Relaxed structures: ZrSe3

Sheets with different numbers of (001) layers were taken from layered ZrSe3, stacked as in the bulk. Each sheet stands free in vacuum, and its atoms and in-plane lattice relaxed.

ZrSe3 (P21/m), relaxed in PBE+D3(BJ) (GPAW):
{"group": "P2_1/m", "cell": {"a": 5.346, "b": 3.721, "c": 9.325, "beta": 97.41}, "sites": [["Se", "2e", 0.1101, 0.75, 0.84], ["Se", "2e", 0.2366, 0.75, 0.4439], ["Se", "2e", 0.4457, 0.25, 0.1709], ["Zr", "2e", 0.2859, 0.25, 0.6604]]}

A sheet of ZrSe3 (P21/m), 1 layer, relaxed in PBE+D3(BJ) (GPAW):
8
Lattice="3.7239 0 0 0 5.3764 0 0 0 19.2875" pbc="T T F"
Se 2.793 0.757 6.543
Se 2.793 3.142 6.543
Zr 0.931 1.949 8.165
Se 0.931 4.638 9.125
Se 2.793 1.949 10.163
Zr 2.793 4.638 11.123
Se 0.931 0.454 12.744
Se 0.931 3.446 12.745

A sheet of ZrSe3 (P21/m), 2 layers, relaxed in PBE+D3(BJ) (GPAW):
16
Lattice="3.712 0 0 0 5.3521 0 0 0 28.5357" pbc="T T F"
Se 2.784 0.767 6.534
Se 2.784 3.153 6.523
Zr 0.928 1.964 8.151
Se 0.928 4.642 9.118
Se 2.784 1.964 10.159
Zr 2.784 4.643 11.135
Se 0.928 3.416 12.706
Se 0.928 0.475 12.766
Se 2.784 1.935 15.77
Se 2.784 4.346 15.83
Zr 0.928 3.12 17.401
Se 0.928 0.446 18.377
Se 2.784 3.121 19.418
Zr 2.784 0.447 20.385
Se 0.928 1.644 22.002
Se 0.928 4.609 22.013
